Relaxed structures: V2TaTiC4

The amount of Cr in V2TaTiC4 was varied, by putting it in place of one V atom (site 2 of 2) in cells of 32 and 16 atoms. In each cell the atoms and the lattice relaxed.

Cr substituting for V (site 2 of 2) in V2TaTiC4 (P2/c), 12.5% Cr, spin-polarized, relaxed in PBE:
32
Lattice="-3.504 0 4.9323 1.7504 6.0706 4.9315 -1.7504 6.0706 -4.9315" pbc="T T T"
V -0.875 7.559 -2.461
C -1.741 6.055 -1.279
Ta 0 3.053 0
Ti -2.632 4.565 -0.004
Ti 0 6.048 0
Ta -2.622 7.572 0.007
Ta 0 9.122 0
Ti 0 12.136 0
C -0.866 1.504 1.29
C -3.492 3.049 1.29
C -0.887 4.568 1.279
C -3.514 6.054 1.281
C -0.865 7.576 1.299
C -3.493 9.119 1.298
C -0.885 10.639 1.284
V -1.752 3.062 2.466
V -4.379 4.581 2.463
V 0.875 4.581 2.469
V -1.752 6.043 2.466
Cr -1.752 9.14 2.466
V -1.752 12.111 2.466
C -2.638 1.504 3.642
C -0.012 3.049 3.642
C -2.639 7.576 3.633
C -0.011 9.119 3.634
C -2.619 10.639 3.648
C -2.617 4.568 3.653
C 0.01 6.054 3.651
Ti -0.872 4.565 4.936
Ta -0.882 7.572 4.925
C -1.763 6.055 6.212
V -2.629 7.559 7.393

Cr substituting for V (site 2 of 2) in V2TaTiC4 (P2/c), 25% Cr, spin-polarized, relaxed in PBE:
16
Lattice="1.7469 0 4.9185 -5.2515 0 0.0035 0 -6.0758 0" pbc="T T T"
Ta -2.626 -4.573 0.002
Ta 0 -3.022 0
Ti -2.626 -1.506 0.002
Ti 0 -0.015 0
C -0.866 -4.569 1.295
C -3.491 -3.024 1.295
C -0.885 -1.503 1.279
C -3.511 -0.017 1.278
V 0.873 -4.594 2.459
Cr -1.752 -3 2.461
V 0.873 -1.485 2.459
V -1.752 -0.035 2.461
C -2.639 -4.569 3.627
C -0.013 -3.024 3.627
C -2.62 -1.503 3.643
C 0.006 -0.017 3.644
